Relaxed structures: BaSrTi2O6

Biaxial strain was applied to BaSrTi2O6 in the (001) plane. Positive strain is tensile. The atoms and the rest of the lattice relaxed, so that the only stress is the imposed one.

BaSrTi2O6 (Fm-3m), +0.5% biaxial strain in the (001) plane, relaxed in r2SCAN (VASP):
{"group": "I4/mmm", "cell": {"a": 5.625, "c": 7.889}, "sites": [["Ba", "2b", 0, 0, 0.5], ["O", "4c", 0, 0.5, 0], ["O", "8f", 0.25, 0.25, 0.25], ["Sr", "2a", 0, 0, 0], ["Ti", "4d", 0, 0.5, 0.25]]}

BaSrTi2O6 (Fm-3m), +0.5% biaxial strain in the (001) plane, relaxed in PBEsol (VASP):
{"group": "I4/mmm", "cell": {"a": 5.594, "c": 7.846}, "sites": [["Ba", "2b", 0, 0, 0.5], ["O", "4c", 0, 0.5, 0], ["O", "8f", 0.25, 0.25, 0.25], ["Sr", "2a", 0, 0, 0], ["Ti", "4d", 0, 0.5, 0.25]]}

BaSrTi2O6 (Fm-3m), +1% biaxial strain in the (001) plane, relaxed in r2SCAN (VASP):
{"group": "I4/mmm", "cell": {"a": 5.653, "c": 7.864}, "sites": [["Ba", "2b", 0, 0, 0.5], ["O", "4c", 0, 0.5, 0], ["O", "8f", 0.25, 0.25, 0.25], ["Sr", "2a", 0, 0, 0], ["Ti", "4d", 0, 0.5, 0.25]]}

BaSrTi2O6 (Fm-3m), +1% biaxial strain in the (001) plane, relaxed in PBEsol (VASP):
{"group": "I4/mmm", "cell": {"a": 5.621, "c": 7.822}, "sites": [["Ba", "2b", 0, 0, 0.5], ["O", "4c", 0, 0.5, 0], ["O", "8f", 0.25, 0.25, 0.25], ["Sr", "2a", 0, 0, 0], ["Ti", "4d", 0, 0.5, 0.25]]}
